Trigonal AgGaAsCl from first principles

AgGaAsCl was modelled from AgGaPCl (R3m; itself made from CdS by substitution) by replacing P by As.

Method
PBE: plane-wave DFT (VASP), gave the structure
HSE06@PBE: hybrid DFT (GPAW), at the PBE geometry
PET-MAD-S 1.6: machine-learned potential, relaxed for itself
r2SCAN: meta-GGA DFT (VASP), at the PBE geometry

Computing times, on virtual CPUs of a shared server
Method | k-points | One run
PBE (VASP) | 9×9×9 | not given
r2SCAN (VASP) | 9×9×9 | not given
HSE06@PBE (GPAW) | 5×5×5 | 8.5 min on 4 CPUs
PET-MAD-S 1.6 | n/a | under 1 s on 1 CPU
One run is the wall time to compute the 4-atom cell from scratch, at fixed geometry with those k-points, plus any analysis of its bands, orbitals and charges, which differs between methods.

Properties
Property | Method and value
Band gap (eV) | PBE gives 0.51, HSE06@PBE gives 1.24, r2SCAN gives 0.93
Formation energy (eV/atom) | PBE gives −0.408, PET-MAD-S 1.6 gives −0.513
Volume per atom (Å³) | PBE gives 25.40, PET-MAD-S 1.6 gives 24.46
Bulk modulus (GPa) | PBE gives 44, PET-MAD-S 1.6 gives 49
Harmonic-mean electron mass (m_e) | PBE gives 0.058, r2SCAN gives 0.090
Harmonic-mean hole mass (m_e) | PBE gives 0.11, r2SCAN gives 0.16
Shear modulus (GPa) | PBE gives 20, PET-MAD-S 1.6 gives 22
Highest TO phonon at Γ (cm⁻¹) | PBE gives 265, PET-MAD-S 1.6 gives 274

In PBE the gap is direct.

Stability
At 0 K, PBE finds no imaginary vibration at the zone centre.

Structure
data_AgGaAsCl
_symmetry_space_group_name_H-M 'R3m'
_symmetry_Int_Tables_number 160
_cell_length_a 4.065
_cell_length_b 4.065
_cell_length_c 21.296
_cell_angle_alpha 90
_cell_angle_beta 90
_cell_angle_gamma 120
loop_
_atom_site_label
_atom_site_fract_x
_atom_site_fract_y
_atom_site_fract_z
As1 0 0 0.6297
Cl1 0 0 0.1113
Ga1 0 0 0.9969
Ag1 0 0 0.5121

Ga has 3 As at 2.46 and 1 Cl at 2.44 Å; Ag has 1 As at 2.50 and 3 Cl at 2.75 Å.